Computed properties of Mn2RuPtSb2 (Pmn21)

This crystal was modelled from Mn2RuPtP2 (Pmn21; itself made from MnCoP by substitution) by replacing P by Sb.

Method
PBEsol: plane-wave DFT, gave the structure
MACE-MPA-0: machine-learned potential, relaxed for itself
r2SCAN: meta-GGA DFT, at the PBEsol geometry

Computing times, on virtual CPUs of a shared Intel Xeon (Granite Rapids) server
Method | k-points | One run
PBEsol | 9×5×4 | 2.7 min on 8 CPUs
r2SCAN | 9×5×4 | 4.6 min on 4 CPUs
MACE-MPA-0 | n/a | under 1 s on 1 CPU
One run is the wall time to compute the 12-atom cell from scratch, at fixed geometry with those k-points, plus any analysis of its bands, orbitals and charges, which differs between methods.

The density of states is a broadened average over interpolated bands, and can be 20% or more from the value at the Fermi level itself. The formation energy's elemental references include antiferromagnetic fcc Mn. Bulk Mn2RuPtSb2 was computed with parallel spins. At its relaxed geometry under PBEsol, the lower of two antiparallel starts ends within 15 meV per magnetic atom, so the true order is left open.

Structure
The crystal is orthorhombic (Pmn21). Its primitive cell in extended XYZ format, in Å:
12
Lattice="3.8623 0 0 0 6.6891 0 0 0 7.8689" pbc="T T T"
Sb 1.931 6.31 4.553
Sb 0 3.623 3.314
Sb 1.931 3.066 7.248
Sb 0 0.379 0.618
Mn 0 4.463 5.803
Mn 1.931 5.735 2.044
Mn 0 0.954 5.979
Mn 1.931 2.226 1.869
Ru 0 0.932 3.155
Ru 1.931 5.757 7.09
Pt 1.931 2.358 4.738
Pt 0 4.331 0.803

Properties
Property | Method and value
Formation energy (eV/atom) | PBEsol gives 0.028, MACE-MPA-0 gives −0.063
Spin moment per atom (μB) | PBEsol gives 1.10, r2SCAN gives 1.27
Volume per atom (Å³) | PBEsol gives 16.94, MACE-MPA-0 gives 17.90
Bulk modulus (GPa) | MACE-MPA-0 gives 70
Density of states within 0.4 eV of E_F (states/eV per atom) | PBEsol gives 0.68, r2SCAN gives 0.59

It has no band gap in PBEsol, and the states at the Fermi level are mainly Mn d and Ru d.

Stability
At 0 K, MACE-MPA-0 finds no imaginary vibration in a supercell of 48 atoms. In PBEsol it is unstable against its elements.